Crystal record: Mg2HgSTe2 (Imm2)

This crystal was built from Cd2HgSTe2 (Imm2; itself made from CdTe by substitution) by replacing Cd by Mg.

How was it computed?
Our DFT code relaxed the cell in r2SCAN, with our DFT code's soft PAW datasets, plane waves to 500 eV, Gaussian smearing of 0.02 eV. That geometry also served for G0W0@HSE06 (VASP). A copy was also relaxed with PBEsol (our DFT code).

Computing times, on virtual CPUs of a shared AMD EPYC server
Method | k-points | One run
r2SCAN (our DFT code) | 6×6×6 | 80 s on 1 CPU
PBEsol (our DFT code) | 6×6×6 | 52 s on 1 CPU
revTPSS (VASP) | 6×6×6 | not given
TASK (GPAW) | 6×6×6 | not given
HISS (our DFT code) | 4×4×4 | 62 s on 2 CPUs
HSE06 (VASP) | 4×4×4 | not given
G0W0@HSE06 (VASP) | 3×3×3 | not given
evGW0@r2SCAN (VASP) | 3×3×3 | not given
One run is the wall time to compute the 6-atom cell from scratch, at fixed geometry with those k-points, plus any analysis of its bands, orbitals and charges, which differs between methods. Semilocal runs correct the energies, forces and stresses of HISS (our DFT code) and HSE06 (VASP) for a coarse k-mesh, and a single run's time leaves them out.

The G0W0@HSE06 gap is rough, as its basis and k-mesh aren't fully converged. Spin-orbit coupling is left out of the properties listed below, though the crystal holds Hg and Te. The formation energy's elemental references include the S8 molecule.

What does the calculation predict?
Property | Method and value
Band gap (eV) | r2SCAN gives 1.36, G0W0@HSE06 gives 2.24, PBEsol gives 0.96
Formation energy (eV/atom) | r2SCAN gives −0.843, PBEsol gives −0.674
Volume per atom (Å³) | r2SCAN gives 30.55, PBEsol gives 30.01
Bulk modulus (GPa) | PBEsol gives 43

In r2SCAN the gap is direct; the valence edge is mainly Te p. The self-consistent evGW0@r2SCAN in the program VASP gives a band gap of 2.20 eV.

What is known of its stability?
At 0 K, r2SCAN finds no imaginary vibration at the zone centre, though PBEsol finds a vibration that is very soft or unstable.

Where are the atoms?
Orthorhombic, Imm2 (No. 44), with a = 4.447 Å, b = 4.464 Å, c = 18.467 Å
S 2b (1/2, 0, 0.4100)
Mg 2a (0, 0, 0.6690), 2a (0, 0, 0.3482)
Te 2b (0, 1/2, 0.2580), 2b (1/2, 0, 0.0788)
Hg 2a (0, 0, 0.9860)